Relaxed structures: Pd2Au3CuSn6

Films of Pd2Au3CuSn6 with (10-10) faces were cut to different thicknesses. Each has the bulk's composition, and bare surfaces. The in-plane lattice was held at the bulk's, and all atoms relaxed.

Pd2Au3CuSn6 (P-3m1), relaxed in PBEsol:
{"group": "P-3m1", "cell": {"a": 4.18, "c": 16.422}, "sites": [["Au", "1a", 0, 0, 0], ["Au", "2c", 0, 0, 0.339], ["Cu", "1b", 0, 0, 0.5], ["Pd", "2c", 0, 0, 0.1698], ["Sn", "2d", "1/3", "2/3", 0.2473], ["Sn", "2d", "1/3", "2/3", 0.5731], ["Sn", "2d", "1/3", "2/3", 0.9097]]}

The (10-10) surface of Pd2Au3CuSn6 (P-3m1), 3.6 Å film, relaxed in r2SCAN:
12
Lattice="4.2001 0 0 0 16.566 0 0 0 15.4134" pbc="T T F"
Sn 0 9.341 6.504
Sn 0 15.186 6.583
Sn 0 4.18 7.235
Au 2.1 10.856 7.543
Au 2.1 0 7.707
Pd 2.1 2.748 7.708
Cu 2.1 8.283 7.707
Pd 2.1 13.818 7.705
Au 2.1 5.71 7.871
Sn 0 12.386 8.178
Sn 0 1.38 8.83
Sn 0 7.225 8.909

The (10-10) surface of Pd2Au3CuSn6 (P-3m1), 3.6 Å film, relaxed in PBEsol:
12
Lattice="4.1805 0 0 0 16.4215 0 0 0 15.4134" pbc="T T F"
Sn 0 9.277 6.525
Sn 0 15.041 6.603
Sn 0 4.143 7.167
Au 2.09 10.775 7.549
Au 2.09 0 7.707
Pd 2.09 2.734 7.723
Cu 2.09 8.211 7.707
Pd 2.09 13.688 7.69
Au 2.09 5.647 7.865
Sn 0 12.278 8.247
Sn 0 1.381 8.81
Sn 0 7.145 8.888

The (10-10) surface of Pd2Au3CuSn6 (P-3m1), 7.2 Å film, relaxed in r2SCAN:
24
Lattice="4.2001 0 0 0 16.566 0 0 0 19.0335" pbc="T T F"
Sn 0 4.236 6.632
Sn 0 9.561 6.653
Sn 0 15.13 6.834
Au 2.1 5.712 7.708
Cu 2.1 8.359 7.734
Pd 2.1 2.94 7.757
Au 2.1 10.976 7.831
Au 2.1 0.048 7.933
Pd 2.1 13.826 7.886
Sn 0 1.612 8.699
Sn 0 7.147 8.748
Sn 0 12.435 8.832
Sn 2.1 4.131 10.202
Sn 2.1 9.419 10.285
Sn 2.1 14.954 10.335
Pd 0 2.74 11.148
Au 0 16.518 11.1
Au 0 5.59 11.203
Cu 0 8.207 11.299
Au 0 10.854 11.325
Pd 0 13.626 11.277
Sn 2.1 1.436 12.199
Sn 2.1 7.005 12.38
Sn 2.1 12.33 12.401

The (10-10) surface of Pd2Au3CuSn6 (P-3m1), 7.2 Å film, relaxed in PBEsol:
24
Lattice="4.1805 0 0 0 16.4215 0 0 0 19.0335" pbc="T T F"
Sn 0 4.175 6.646
Sn 0 9.462 6.667
Sn 0 14.999 6.838
Pd 2.09 2.886 7.749
Au 2.09 5.645 7.716
Cu 2.09 8.258 7.726
Au 2.09 10.885 7.791
Pd 2.09 13.687 7.842
Au 2.09 0.051 7.923
Sn 0 1.598 8.754
Sn 0 7.061 8.802
Sn 0 12.322 8.854
Sn 2.09 4.099 10.18
Sn 2.09 9.361 10.231
Sn 2.09 14.823 10.28
Au 0 16.371 11.111
Pd 0 2.735 11.192
Au 0 5.537 11.242
Cu 0 8.163 11.307
Au 0 10.777 11.318
Pd 0 13.535 11.285
Sn 2.09 1.423 12.196
Sn 2.09 6.959 12.366
Sn 2.09 12.247 12.387

The (10-10) surface of Pd2Au3CuSn6 (P-3m1), 10.9 Å film, relaxed in r2SCAN:
36
Lattice="4.2001 0 0 0 16.566 0 0 0 22.6536" pbc="T T F"
Sn 0 9.619 6.612
Sn 0 15.241 6.645
Sn 0 4.239 6.667
Cu 2.1 8.38 7.715
Pd 2.1 13.876 7.721
Au 2.1 0.118 7.819
Pd 2.1 2.916 7.789
Au 2.1 5.72 7.798
Au 2.1 11.033 7.797
Sn 0 7.23 8.795
Sn 0 12.519 8.812
Sn 0 1.581 8.897
Sn 2.1 15.051 10.143
Sn 2.1 4.131 10.175
Sn 2.1 9.512 10.165
Au 0 0 11.327
Au 0 5.639 11.284
Cu 0 8.283 11.327
Pd 0 13.727 11.293
Pd 0 2.839 11.361
Au 0 10.927 11.37
Sn 2.1 1.515 12.511
Sn 2.1 7.054 12.489
Sn 2.1 12.435 12.479
Sn 0 4.047 13.842
Sn 0 14.985 13.757
Sn 0 9.336 13.859
Au 2.1 16.448 14.834
Pd 2.1 2.69 14.933
Au 2.1 5.533 14.856
Cu 2.1 8.186 14.939
Au 2.1 10.846 14.856
Pd 2.1 13.65 14.864
Sn 0 1.325 16.009
Sn 0 6.947 16.042
Sn 0 12.327 15.986

The (10-10) surface of Pd2Au3CuSn6 (P-3m1), 10.9 Å film, relaxed in PBEsol:
36
Lattice="4.1805 0 0 0 16.4215 0 0 0 22.6536" pbc="T T F"
Sn 0 9.49 6.63
Sn 0 4.166 6.674
Sn 0 15.06 6.7
Cu 2.09 8.271 7.723
Pd 2.09 13.709 7.75
Au 2.09 0.09 7.827
Pd 2.09 2.857 7.78
Au 2.09 5.65 7.772
Au 2.09 10.915 7.781
Sn 0 7.117 8.832
Sn 0 1.55 8.91
Sn 0 12.36 8.864
Sn 2.09 4.1 10.155
Sn 2.09 9.426 10.153
Sn 2.09 14.914 10.153
Au 0 0 11.327
Pd 0 2.81 11.345
Au 0 5.589 11.291
Cu 0 8.211 11.327
Pd 0 13.611 11.308
Au 0 10.833 11.363
Sn 2.09 1.508 12.501
Sn 2.09 6.995 12.501
Sn 2.09 12.322 12.498
Sn 0 14.871 13.744
Sn 0 4.061 13.79
Sn 0 9.304 13.822
Au 2.09 16.331 14.827
Pd 2.09 2.713 14.904
Au 2.09 5.506 14.873
Cu 2.09 8.15 14.931
Au 2.09 10.771 14.881
Pd 2.09 13.564 14.873
Sn 0 1.362 15.953
Sn 0 6.932 16.023
Sn 0 12.256 15.979
